Trigonal PbGaSnH from first principles

This crystal was modelled from SrGaSnH (P3m1) by replacing Sr by Pb.

PBE: plane-wave DFT (VASP), gave the structure
MACE-MPA-0: machine-learned potential, relaxed for itself
r2SCAN: meta-GGA DFT (GPAW), relaxed for itself
LDA: plane-wave DFT (GPAW), relaxed for itself

Computing times, on virtual CPUs of a shared server
Method | k-points | One run
PBE (VASP) | 9×9×7 | not given
LDA (GPAW) | 9×9×7 | 59 s on 2 CPUs
r2SCAN (GPAW) | 9×9×7 | 2.4 min on 4 CPUs
HSE06 (VASP) | 5×5×4 | not given
MACE-MPA-0 | n/a | under 1 s on 1 CPU
One run is the wall time to compute the 4-atom cell from scratch, at fixed geometry with those k-points, plus any analysis of its bands, orbitals and charges, which differs between methods.

A machine-learned potential finds that this structure, once disturbed, distorts and gains at least 15 meV per atom. The density of states is a broadened average over interpolated bands, and can be 20% or more from the value at the Fermi level itself. The orbitals' densities at the program's own Fermi level add up to more than the PBE density of states. Two such values in three are over 10% too low, and some by half. The Fermi velocity is from interpolated bands, which at times puts it 10 to 20% too low.

The crystal is trigonal (P3m1). Its primitive cell in fractional coordinates:
a, b, c = 4.51, 4.51, 4.962 Å; α, β, γ = 90°, 90°, 120°
H 0.3333 0.6667 0.9554
Ga 0.3333 0.6667 0.6104
Pb 0 0 0.9901
Sn 0.6667 0.3333 0.4333

At 0 K, PBE finds it unstable, with imaginary vibration at the zone centre (down to 67i cm⁻¹). In PBE it is unstable against its elements.

Property | PBE | MACE-MPA-0 | r2SCAN | LDA
Formation energy (eV/atom) | 0.184 | 0.137 | n/a | 0.124
Volume per atom (Å³) | 21.85 | 21.78 | 21.27 | 19.87
Density of states at E_F (states/eV per atom) | 0.17 | n/a | 0.15 | 0.17
Highest phonon at Γ (cm⁻¹) | 1243 | 1265 | 1350 | n/a
Mean Fermi velocity (10⁵ m/s) | 5.7 | n/a | 5.8 | 6.0

It has no band gap in PBE.